Relaxed structures: ScInAl2O6

In ScInAl2O6, one Al atom in 6 was replaced by Zn or Ge. All runs used one cell of 30 atoms, in which the atoms and the lattice relaxed.

Zn substituting for Al in ScInAl2O6 (P-3m1), 1 in 6, spin-polarized, relaxed in PBEsol (VASP):
{"group": "P31m", "cell": {"a": 5.657, "c": 11.706}, "sites": [["Al", "2b", "1/3", "2/3", 0.7559], ["Al", "3c", 0, 0.6667, 0.2442], ["In", "3c", 0, 0.3352, 0.499], ["O", "1a", 0, 0, 0.5865], ["O", "1a", 0, 0, 0.922], ["O", "2b", "1/3", "2/3", 0.591], ["O", "2b", "1/3", "2/3", 0.9187], ["O", "3c", 0, 0.3335, 0.2433], ["O", "3c", 0, 0.3592, 0.7582], ["O", "3c", 0, 0.6665, 0.0866], ["O", "3c", 0, 0.6666, 0.4042], ["Sc", "3c", 0, 0.3351, 0.9999], ["Zn", "1a", 0, 0, 0.754]]}

Ge substituting for Al in ScInAl2O6 (P-3m1), 1 in 6, relaxed in PBEsol (VASP):
{"group": "P31m", "cell": {"a": 5.664, "c": 11.73}, "sites": [["Al", "2b", "1/3", "2/3", 0.7564], ["Al", "3c", 0, 0.667, 0.244], ["Ge", "1a", 0, 0, 0.7564], ["In", "3c", 0, 0.3363, 0.4975], ["O", "1a", 0, 0, 0.5909], ["O", "1a", 0, 0, 0.9183], ["O", "2b", "1/3", "2/3", 0.5935], ["O", "2b", "1/3", "2/3", 0.9172], ["O", "3c", 0, 0.3337, 0.2407], ["O", "3c", 0, 0.346, 0.7579], ["O", "3c", 0, 0.6673, 0.4037], ["O", "3c", 0, 0.6675, 0.0855], ["Sc", "3c", 0, 0.3378, 0.004]]}
